Relaxed structures: SrTiPt2Al

In SrTiPt2Al, every Sr atom was replaced by Ca or La. Each began in the structure of SrTiPt2Al, and the atoms and the lattice relaxed within its symmetry.

SrTiPt2Al (I-4m2), relaxed in r2SCAN-L (VASP):
{"group": "I-4m2", "cell": {"a": 4.201, "c": 11.573}, "sites": [["Al", "2d", 0, 0.5, 0.75], ["Pt", "4e", 0, 0, 0.3791], ["Sr", "2a", 0, 0, 0], ["Ti", "2c", 0, 0.5, 0.25]]}

CaTiPt2Al (I-4m2), relaxed in PBEsol (our DFT code):
{"group": "I-4m2", "cell": {"a": 4.088, "c": 11.321}, "sites": [["Al", "2d", 0, 0.5, 0.75], ["Ca", "2a", 0, 0, 0], ["Pt", "4e", 0, 0, 0.3834], ["Ti", "2c", 0, 0.5, 0.25]]}

CaTiPt2Al (I-4m2), relaxed in r2SCAN-L (VASP):
{"group": "I-4m2", "cell": {"a": 4.11, "c": 11.471}, "sites": [["Al", "2d", 0, 0.5, 0.75], ["Ca", "2a", 0, 0, 0], ["Pt", "4e", 0, 0, 0.3826], ["Ti", "2c", 0, 0.5, 0.25]]}

LaTiPt2Al (I-4m2), relaxed in PBEsol (our DFT code):
{"group": "I-4m2", "cell": {"a": 4.138, "c": 11.445}, "sites": [["Al", "2d", 0, 0.5, 0.75], ["La", "2a", 0, 0, 0], ["Pt", "4e", 0, 0, 0.3828], ["Ti", "2c", 0, 0.5, 0.25]]}

LaTiPt2Al (I-4m2), relaxed in r2SCAN-L (VASP):
{"group": "I-4m2", "cell": {"a": 4.162, "c": 11.655}, "sites": [["Al", "2d", 0, 0.5, 0.75], ["La", "2a", 0, 0, 0], ["Pt", "4e", 0, 0, 0.3819], ["Ti", "2c", 0, 0.5, 0.25]]}

LaTiPt2Al (I-4m2), held on the lattice of SrTiPt2Al, relaxed in r2SCAN (our DFT code):
{"group": "I-4m2", "cell": {"a": 4.199, "c": 11.481}, "sites": [["Al", "2d", 0, 0.5, 0.75], ["La", "2a", 0, 0, 0], ["Pt", "4e", 0, 0, 0.3813], ["Ti", "2c", 0, 0.5, 0.25]]}

LaTiPt2Al (I-4m2), held on the lattice of SrTiPt2Al, relaxed in PBEsol (our DFT code):
{"group": "I-4m2", "cell": {"a": 4.168, "c": 11.394}, "sites": [["Al", "2d", 0, 0.5, 0.75], ["La", "2a", 0, 0, 0], ["Pt", "4e", 0, 0, 0.3823], ["Ti", "2c", 0, 0.5, 0.25]]}

LaTiPt2Al (I-4m2), held on the lattice of SrTiPt2Al, relaxed in r2SCAN-L (VASP):
{"group": "I-4m2", "cell": {"a": 4.201, "c": 11.572}, "sites": [["Al", "2d", 0, 0.5, 0.75], ["La", "2a", 0, 0, 0], ["Pt", "4e", 0, 0, 0.3812], ["Ti", "2c", 0, 0.5, 0.25]]}
